Monoclinic Y6AsP4Bi from first principles

Y6AsP4Bi was modelled from Y6As5Bi (C2/m) by replacing 80% of the As by P in an ordered pattern.

r2SCAN: meta-GGA DFT (VASP), gave the structure
PBEsol: plane-wave DFT (VASP), relaxed for itself
PET-OMAD-S: machine-learned potential, relaxed for itself

Computing times, on virtual CPUs of a shared Intel Xeon server
Method | k-points | One run
r2SCAN (VASP) | 5×5×5 | not given
r2SCAN (GPAW) | 5×5×5 | 7.1 min on 8 CPUs
PBEsol (VASP) | 5×5×5 | not given
HSE06 (VASP) | 6×6×6 | not given
PET-OMAD-S | n/a | under 1 s on 1 CPU
One run is the wall time to compute the 12-atom cell from scratch, at fixed geometry with those k-points, plus any analysis of its bands, orbitals and charges, which differs between methods. HSE06 (VASP) takes its exact exchange from every second k-point along each axis.

The formation energy's elemental references include orthorhombic P. The density of states is a broadened average over interpolated bands, and can be 20% or more from the value at the Fermi level itself. The k-mesh alone can make changes of about 3% in the density of states, so its trend here is hardly resolved.

Property | Method and value
Formation energy (eV/atom) | r2SCAN gives −1.710, PBEsol gives −1.499, PET-OMAD-S gives −1.510
Volume per atom (Å³) | r2SCAN gives 24.56, PBEsol gives 23.58, PET-OMAD-S gives 23.62
Bulk modulus (GPa) | PET-OMAD-S gives 82
Density of states within 0.4 eV of E_F (states/eV per atom) | r2SCAN gives 0.11, PBEsol gives 0.16

It has no band gap in r2SCAN. It has none in HSE06 either.

At 0 K, PET-OMAD-S finds no imaginary vibration at the zone centre. Its r2SCAN energy of mixing from Y6As5Bi and Y6P5Bi in the C2/m structure is +3 meV/atom.

data_Y6AsP4Bi
_symmetry_space_group_name_H-M 'C2/m'
_symmetry_Int_Tables_number 12
_cell_length_a 7.129
_cell_length_b 12.344
_cell_length_c 7.119
_cell_angle_alpha 90
_cell_angle_beta 109.77
_cell_angle_gamma 90
loop_
_atom_site_label
_atom_site_fract_x
_atom_site_fract_y
_atom_site_fract_z
As1 0 0.5 0.5
P1 0 0.3339 0
P2 0 0.1637 0.5
Y1 0.7392 0 0.2564
Y2 0.259 0.1774 0.2559
Bi1 0 0 0